Relaxed structures: KBrI6

In KBrI6, every K atom was replaced by Li, Na or Rb. Each began in the structure of KBrI6, and the atoms and the lattice relaxed within its symmetry.

RbBrI6 (R-3m), held on the lattice of KBrI6, relaxed in PBEsol (GPAW):
{"group": "R-3m", "cell": {"a": 12.157, "c": 8.671}, "sites": [["Br", "3b", 0, 0, 0.5], ["I", "18h", 0.0897, 0.5448, 0.3838], ["Rb", "3a", 0, 0, 0]]}
